Computed properties of BaMgPd2In2 (P-3m1)

BaMgPd2In2 was derived from BaMgPt2Zn2 (P-3m1) by replacing Pt by Pd, then replacing Zn by In.

r2SCAN: meta-GGA DFT (our DFT code), gave the structure
HSE06: hybrid DFT (our DFT code), relaxed for itself
PBEsol: plane-wave DFT (our DFT code), relaxed for itself
PET-OMAD-S: machine-learned potential, relaxed for itself

Computing times, on virtual CPUs of a shared AMD EPYC server
Method | k-points | One run
r2SCAN (our DFT code) | 9×9×5 | 45 s on 1 CPU
r2SCAN (GPAW) | 9×9×5 | not given
PBEsol (our DFT code) | 9×9×5 | 29 s on 1 CPU
rSCAN (GPAW) | 9×9×5 | not given
r2SCAN-L (VASP) | 9×9×5 | not given
HSE06 (our DFT code) | 7×7×4 | 38 s on 4 CPUs
PET-OMAD-S | n/a | under 1 s on 1 CPU
One run is the wall time to compute the 6-atom cell from scratch, at fixed geometry with those k-points, plus any analysis of its bands, orbitals and charges, which differs between methods.

HSE06 tends to make a metal's bands too wide and its moments too large, so a GGA is often nearer to measurement. The density of states is a broadened average over interpolated bands, and can be 20% or more from the value at the Fermi level itself.

The crystal is trigonal (P-3m1). Its primitive cell in extended XYZ format, in Å:
6
Lattice="0 -4.0606 2.3444 0 4.0606 2.3444 -7.7974 0 0" pbc="T T T"
Mg -3.899 0 0
In -5.353 1.354 2.344
In -2.444 -1.354 2.344
Ba 0 0 0
Pd -2.603 1.354 2.344
Pd -5.195 -1.354 2.344

Property | r2SCAN | HSE06 | PBEsol | PET-OMAD-S
Formation energy (eV/atom) | −0.639 | −0.705 | −0.571 | −0.568
Volume per atom (Å³) | 24.74 | 25.17 | 23.93 | 24.11
Bulk modulus (GPa) | n/a | 51 | 59 | 52
Density of states at E_F (states/eV per atom) | 0.53 | 0.45 | 0.53 | n/a
Highest phonon at Γ (cm⁻¹) | 211 | 229 | 214 | 225

It has no band gap in r2SCAN. It has none in HSE06 either.

At 0 K, r2SCAN finds no imaginary vibration at the zone centre.